Relaxed structures: PtS4F

In PtS4F, one F atom in 4 was replaced by O, Cl or Br. All runs used one cell of 24 atoms, in which the atoms and the lattice relaxed.

PtS4F (P-1), relaxed in rVV10 (our DFT code):
{"group": "P-1", "cell": {"a": 5.504, "b": 5.634, "c": 9.214, "alpha": 106.55, "beta": 106.39, "gamma": 90.55}, "sites": [["F", "2i", 0.1617, 0.4443, 0.3552], ["Pt", "1a", 0, 0, 0], ["Pt", "1e", 0.5, 0.5, 0], ["S", "2i", 0.0683, 0.3503, 0.923], ["S", "2i", 0.1863, 0.1387, 0.5663], ["S", "2i", 0.3158, 0.204, 0.4044], ["S", "2i", 0.3566, 0.8499, 0.922]]}

O substituting for F in PtS4F (P-1), 1 in 4, spin-polarized, relaxed in rVV10 (our DFT code):
24
Lattice="5.5116 5.6971 -0.1589 5.5747 -5.6345 -0.2397 -2.6257 2.6311 -7.8541" pbc="T T T"
Pt 8.459 2.682 -8.232
Pt 0.127 5.472 -7.926
S 6.294 3.314 -7.518
S 2.362 0.461 -7.426
S 2.325 6.118 -7.366
S 0.752 3.274 -7.337
S 3.634 -2.764 -4.954
O 3.191 -1.32 -4.938
F 2.304 4.314 -4.93
S 0.628 0.641 -4.709
S 5.893 0.976 -4.722
S 3.234 2.915 -4.639
S 8.306 1.824 -3.713
S 5.038 5.384 -3.577
S 4.875 0.033 -3.415
S 2.167 1.835 -3.42
F 5.553 -1.527 -3.268
F 5.956 3.97 -3.23
S 6.127 -3.451 -0.869
S 7.71 -0.606 -0.927
S 6.103 2.22 -0.837
S 2.157 -0.637 -0.736
Pt 8.299 2.869 -0.287
Pt 5.544 0.023 -0.216

Cl substituting for F in PtS4F (P-1), 1 in 4, relaxed in rVV10 (our DFT code):
24
Lattice="5.4832 5.6369 0.3886 5.5487 -5.5781 0.1385 -3.3239 2.4672 -8.8718" pbc="T T T"
S 1.4 0.29 -8.089
S -0.184 3.086 -8.042
S 1.381 5.901 -7.954
S 5.332 3.119 -7.856
F 3.029 4.393 -5.703
Cl 2.414 -1.801 -5.622
S 8.489 1.819 -4.855
S 3.685 3.071 -4.845
S 1.061 1.193 -4.743
S 5.525 0.318 -4.503
S -0.26 0.21 -3.713
S 2.347 2.64 -3.475
S 7.368 1.1 -3.409
S 4.225 -0.184 -3.135
F 4.514 -1.832 -2.823
F 5.978 4.435 -2.73
S 2.034 -0.612 -0.583
S 5.983 -3.406 -0.477
S 5.936 2.201 -0.371
S 7.536 -0.61 -0.341
Pt 5.338 0.013 0.227
Pt 8.114 -2.781 0.315
Pt 8.077 2.833 0.394
Pt 10.854 0.041 0.47

Cl substituting for F in PtS4F (P-1), 1 in 4, relaxed in LDA (SIESTA):
24
Lattice="5.3515 5.5223 0.2536 5.3927 -5.4375 0.0166 -3.0617 2.3983 -8.09" pbc="T T T"
S 1.464 0.263 -7.44
S -0.087 2.983 -7.319
S 5.293 3.05 -7.276
S 1.467 5.749 -7.283
F 3.017 4.299 -5.302
Cl 2.62 -1.71 -5.24
S 8.496 1.788 -4.643
S 3.761 2.968 -4.517
S 1.299 1.136 -4.405
S 5.561 0.54 -4.166
S -0.122 0.116 -3.551
S 7.456 1.156 -3.088
S 2.486 2.537 -3.063
S 4.19 -0.034 -2.896
F 4.467 -1.701 -2.713
F 5.97 4.206 -2.674
S 5.718 -3.337 -0.653
S 1.899 -0.595 -0.672
S 7.241 -0.599 -0.513
S 5.674 2.154 -0.546
Pt 7.811 -2.721 0.133
Pt 5.105 0.009 0.079
Pt 10.484 0.05 0.194
Pt 7.785 2.776 0.167

Br substituting for F in PtS4F (P-1), 1 in 4, relaxed in rVV10 (our DFT code):
24
Lattice="5.4784 5.6396 0.4155 5.5534 -5.5818 0.1779 -3.3755 2.4717 -9.0167" pbc="T T T"
S 1.367 0.309 -8.222
S -0.22 3.106 -8.183
S 1.337 5.92 -8.079
S 5.29 3.133 -7.958
F 3.032 4.351 -5.803
Br 2.335 -1.744 -5.709
S 8.454 1.715 -4.885
S 3.669 3.045 -4.908
S 1.012 1.213 -4.78
S 5.48 0.261 -4.51
S -0.319 0.257 -3.733
S 2.318 2.662 -3.538
S 7.328 1.001 -3.433
S 4.194 -0.191 -3.11
F 4.448 -1.844 -2.793
F 5.905 4.496 -2.688
S 2.051 -0.603 -0.571
S 6.006 -3.397 -0.457
S 7.56 -0.598 -0.313
S 5.957 2.217 -0.344
Pt 5.356 0.026 0.242
Pt 8.134 -2.769 0.349
Pt 8.091 2.845 0.438
Pt 10.871 0.054 0.533

Br substituting for F in PtS4F (P-1), 1 in 4, relaxed in LDA (SIESTA):
24
Lattice="5.3467 5.5221 0.274 5.3966 -5.4406 0.0869 -3.1336 2.4328 -8.2361" pbc="T T T"
S 1.421 0.316 -7.552
S -0.13 3.034 -7.455
S 5.24 3.096 -7.353
S 1.413 5.797 -7.406
F 2.983 4.27 -5.425
Br 2.526 -1.647 -5.272
S 8.458 1.694 -4.661
S 3.716 2.971 -4.578
S 1.234 1.158 -4.446
S 5.497 0.484 -4.18
S -0.211 0.169 -3.582
S 7.392 1.05 -3.122
S 2.42 2.588 -3.133
S 4.153 -0.012 -2.847
F 4.387 -1.683 -2.637
F 5.859 4.282 -2.619
S 5.754 -3.329 -0.603
S 1.925 -0.589 -0.649
S 7.281 -0.592 -0.46
S 5.709 2.168 -0.515
Pt 5.137 0.022 0.106
Pt 7.841 -2.709 0.202
Pt 7.811 2.787 0.224
Pt 10.512 0.062 0.293
